Relaxed structures: Pd5AgSe

In Pd5AgSe, one Pd atom in 20 (12-fold site) was replaced by Mn or Pt. All runs used one cell of 28 atoms, in which the atoms and the lattice relaxed.

Mn substituting for Pd (12-fold site) in Pd5AgSe (P4/mmm), 1 in 20, spin-polarized, relaxed in r2SCAN:
{"group": "I4/mmm", "cell": {"a": 8.012, "c": 14.178}, "sites": [["Ag", "8h", 0.2485, 0.2485, 0.5], ["Mn", "2a", 0, 0, 0], ["Pd", "2b", 0, 0, 0.5], ["Pd", "4c", 0, 0.5, 0], ["Pd", "16n", 0, 0.2468, 0.139], ["Pd", "16n", 0, 0.2514, 0.3583], ["Se", "4d", 0, 0.5, 0.25], ["Se", "4e", 0, 0, 0.2509]]}

Mn substituting for Pd (12-fold site) in Pd5AgSe (P4/mmm), 1 in 20, spin-polarized, relaxed in PBEsol:
{"group": "I4/mmm", "cell": {"a": 7.94, "c": 14.0}, "sites": [["Ag", "8h", 0.2494, 0.2494, 0.5], ["Mn", "2a", 0, 0, 0], ["Pd", "2b", 0, 0, 0.5], ["Pd", "4c", 0, 0.5, 0], ["Pd", "16n", 0, 0.2472, 0.1396], ["Pd", "16n", 0, 0.2511, 0.3581], ["Se", "4d", 0, 0.5, 0.25], ["Se", "4e", 0, 0, 0.2507]]}

Mn substituting for Pd (12-fold site) in Pd5AgSe (P4/mmm), 1 in 20, spin-polarized, relaxed in r2SCAN+rVV10:
{"group": "I4/mmm", "cell": {"a": 7.971, "c": 14.109}, "sites": [["Ag", "8h", 0.2488, 0.2488, 0.5], ["Mn", "2a", 0, 0, 0], ["Pd", "2b", 0, 0, 0.5], ["Pd", "4c", 0, 0.5, 0], ["Pd", "16n", 0, 0.2471, 0.1391], ["Pd", "16n", 0, 0.2512, 0.3584], ["Se", "4d", 0, 0.5, 0.25], ["Se", "4e", 0, 0, 0.2508]]}

Pt substituting for Pd (12-fold site) in Pd5AgSe (P4/mmm), 1 in 20, relaxed in r2SCAN:
{"group": "I4/mmm", "cell": {"a": 8.004, "c": 14.169}, "sites": [["Ag", "8h", 0.2492, 0.2492, 0.5], ["Pd", "2b", 0, 0, 0.5], ["Pd", "4c", 0, 0.5, 0], ["Pd", "16n", 0, 0.2496, 0.1406], ["Pd", "16n", 0, 0.25, 0.3588], ["Pt", "2a", 0, 0, 0], ["Se", "4d", 0, 0.5, 0.25], ["Se", "4e", 0, 0, 0.2511]]}

Pt substituting for Pd (12-fold site) in Pd5AgSe (P4/mmm), 1 in 20, relaxed in PBEsol:
{"group": "I4/mmm", "cell": {"a": 7.941, "c": 13.979}, "sites": [["Ag", "8h", 0.2493, 0.2493, 0.5], ["Pd", "2b", 0, 0, 0.5], ["Pd", "4c", 0, 0.5, 0], ["Pd", "16n", 0, 0.2496, 0.1411], ["Pd", "16n", 0, 0.2501, 0.3584], ["Pt", "2a", 0, 0, 0], ["Se", "4d", 0, 0.5, 0.25], ["Se", "4e", 0, 0, 0.2509]]}

Pt substituting for Pd (12-fold site) in Pd5AgSe (P4/mmm), 1 in 20, relaxed in r2SCAN+rVV10:
{"group": "I4/mmm", "cell": {"a": 7.965, "c": 14.095}, "sites": [["Ag", "8h", 0.2492, 0.2492, 0.5], ["Pd", "2b", 0, 0, 0.5], ["Pd", "4c", 0, 0.5, 0], ["Pd", "16n", 0, 0.2497, 0.1406], ["Pd", "16n", 0, 0.25, 0.3588], ["Pt", "2a", 0, 0, 0], ["Se", "4d", 0, 0.5, 0.25], ["Se", "4e", 0, 0, 0.251]]}
